Relaxed structures: HfTiN2

Films of HfTiN2 with (110) faces were cut to different thicknesses. Each has the bulk's composition, and bare surfaces. Indices refer to the conventional cell of the ordered crystal (P4/mmm). On the cubic axes of the simpler crystal in which Ti and Hf aren't told apart, (110) is of the type {100}. The in-plane lattice was held at the bulk's, and all atoms relaxed.

The (110) surface of HfTiN2 (P4/mmm), 4.4 Å film, relaxed in PBEsol (VASP):
8
Lattice="4.361 0 0 0 4.3781 0 0 0 15.189" pbc="T T F"
N 0 0 6.438
Hf 2.181 0 6.512
N 2.181 2.189 6.558
Ti 0 2.189 6.665
Ti 0 0 8.524
N 2.181 0 8.631
Hf 2.181 2.189 8.677
N 0 2.189 8.751

The (110) surface of HfTiN2 (P4/mmm), 6.6 Å film, relaxed in PBEsol (VASP):
12
Lattice="4.361 0 0 0 4.3781 0 0 0 17.3781" pbc="T T F"
N 0 0 6.44
N 2.181 2.189 6.419
Hf 2.181 0 6.583
Ti 0 2.189 6.697
Ti 0 0 8.689
N 2.181 0 8.689
N 0 2.189 8.689
Hf 2.181 2.189 8.689
Ti 0 2.189 10.681
Hf 2.181 0 10.795
N 0 0 10.938
N 2.181 2.189 10.959

The (110) surface of HfTiN2 (P4/mmm), 8.8 Å film, relaxed in PBEsol (VASP):
16
Lattice="4.361 0 0 0 4.3781 0 0 0 19.5671" pbc="T T F"
N 2.181 2.189 6.44
N 0 0 6.514
Hf 2.181 0 6.563
Ti 0 2.189 6.699
N 2.181 0 8.63
N 0 2.189 8.701
Hf 2.181 2.189 8.713
Ti 0 0 8.752
Ti 0 2.189 10.815
N 0 0 10.867
Hf 2.181 0 10.854
N 2.181 2.189 10.937
Ti 0 0 12.868
Hf 2.181 2.189 13.004
N 2.181 0 13.127
N 0 2.189 13.053
